Relaxed structures: InGa2Al3N6

One point defect at a time was put into InGa2Al3N6: N vacancy (next to 3 Al and 1 Ga); Al vacancy (site 3 of 3); Ga vacancy (site 2 of 2). The perfect cell has 36 atoms. Its lattice was held, and the atoms relaxed.

InGa2Al3N6 (Cm), relaxed in PBE (VASP):
{"group": "Cm", "cell": {"a": 11.924, "b": 3.221, "c": 7.659, "beta": 105.02}, "sites": [["Al", "2a", 0.0517, 0.5, 0.1109], ["Al", "2a", 0.3938, 0.5, 0.7715], ["Al", "2a", 0.4481, 0.5, 0.3938], ["Ga", "2a", 0.1076, 0.5, 0.7182], ["Ga", "2a", 0.223, 0, 0.4486], ["In", "2a", 0.2794, 0, 0.0545], ["N", "2a", 0.0126, 0, 0.6448], ["N", "2a", 0.0663, 0, 0.2597], ["N", "2a", 0.1639, 0.5, 0.9793], ["N", "2a", 0.2409, 0.5, 0.6043], ["N", "2a", 0.3589, 0, 0.3403], ["N", "2a", 0.4139, 0, 0.9142]]}

A neutral N vacancy (next to 3 Al and 1 Ga) in InGa2Al3N6 (Cm), 36-atom cell, spin-polarized, relaxed in PBE (VASP):
35
Lattice="-1.9539 0 7.406 -5.9617 -4.8322 0.0246 5.9617 -4.8322 -0.0246" pbc="T T T"
In 3.225 -6.443 0.436
In -2.734 -4.83 0.416
In 3.228 -3.224 0.392
Al 0.372 -8.079 0.786
Al 0.372 -4.807 0.786
Al 0.396 -1.611 0.828
N -5.673 -4.811 1.95
N 0.289 -3.243 1.925
N -2.366 -8.082 2.534
N -2.366 -4.804 2.534
N -2.255 -1.611 2.546
Al -1.467 -6.443 2.88
Al 4.595 -4.827 2.912
Al -1.366 -3.226 2.937
Ga 1.801 -6.443 3.258
Ga 1.773 -3.249 3.327
Ga -4.189 -4.805 3.352
N -4.273 -6.443 4.474
N 1.697 -4.837 4.49
N -4.265 -3.216 4.514
N -1.11 -6.443 4.732
N -7.056 -4.827 4.815
N -1.094 -3.227 4.79
Ga -0.111 -8.038 5.311
Ga -0.111 -4.848 5.311
Ga -0.112 -1.611 5.32
Al -2.779 -6.443 5.699
Al 3.193 -4.848 5.69
Al -2.769 -3.205 5.715
N -2.823 -8.061 6.744
N -2.823 -4.825 6.744
N -2.815 -1.611 6.791
N 0.027 -8.036 7.255
N 0.027 -4.85 7.255
N 0.039 -1.611 7.256

A neutral Al vacancy (site 3 of 3) in InGa2Al3N6 (Cm), 36-atom cell, spin-polarized, relaxed in PBE (VASP):
35
Lattice="-1.9539 0 7.406 -5.9617 -4.8322 0.0246 5.9617 -4.8322 -0.0246" pbc="T T T"
In 3.233 -6.42 0.371
In -2.726 -4.832 0.412
In 3.233 -3.244 0.371
Al 0.431 -8.048 0.847
Al 0.387 -4.832 0.822
Al 0.431 -1.616 0.847
N 0.289 -6.438 1.931
N -5.668 -4.832 1.937
N 0.289 -3.226 1.931
N -2.354 -8.059 2.526
N -2.349 -4.832 2.529
N -2.354 -1.605 2.526
Al -1.387 -6.446 2.911
Al 4.56 -4.832 2.864
Al -1.387 -3.218 2.911
Ga 1.8 -6.462 3.306
Ga -4.194 -4.832 3.343
Ga 1.8 -3.202 3.306
N 1.455 -4.832 4.27
N -4.268 -6.45 4.485
N -4.268 -3.214 4.485
N -6.807 -4.832 4.683
N -1.132 -6.454 4.769
N -1.132 -3.21 4.769
Ga -0.126 -8.026 5.342
Ga -0.181 -4.832 5.311
Ga -0.126 -1.638 5.342
Al -2.784 -6.423 5.699
Al -2.784 -3.241 5.699
N -2.813 -4.832 6.77
N -2.811 -7.806 6.937
N -2.811 -1.858 6.937
N 0.028 -4.832 7.232
N 0.05 -8.052 7.258
N 0.05 -1.612 7.258

A neutral Ga vacancy (site 2 of 2) in InGa2Al3N6 (Cm), 36-atom cell, spin-polarized, relaxed in PBE (VASP):
35
Lattice="-1.9539 0 7.406 -5.9617 -4.8322 0.0246 5.9617 -4.8322 -0.0246" pbc="T T T"
In 3.189 -6.443 0.425
In -2.737 -4.831 0.41
In 3.225 -3.222 0.386
Al 0.386 -8.055 0.8
Al 0.386 -4.831 0.8
Al 0.385 -1.611 0.84
N 0.044 -6.443 1.719
N -5.654 -4.809 1.943
N 0.308 -3.244 1.919
N -2.054 -1.611 2.424
N -2.366 -8.065 2.529
N -2.366 -4.821 2.529
Al -1.418 -6.443 2.906
Al 4.611 -4.789 2.912
Al -1.351 -3.264 2.936
Ga -4.176 -4.815 3.319
Ga 1.786 -3.238 3.295
N -4.273 -6.443 4.472
N 1.68 -4.661 4.605
N -4.282 -3.392 4.63
N -1.111 -6.443 4.762
N -7.067 -4.831 4.812
N -1.105 -3.223 4.787
Ga -0.126 -8.038 5.319
Ga -0.126 -4.848 5.319
Ga -0.11 -1.611 5.313
Al -2.785 -6.443 5.708
Al 3.21 -4.854 5.709
Al -2.752 -3.199 5.734
N -2.824 -8.06 6.752
N -2.824 -4.826 6.752
N -2.82 -1.611 6.794
N 0.031 -8.053 7.252
N 0.031 -4.833 7.252
N 0.032 -1.611 7.252
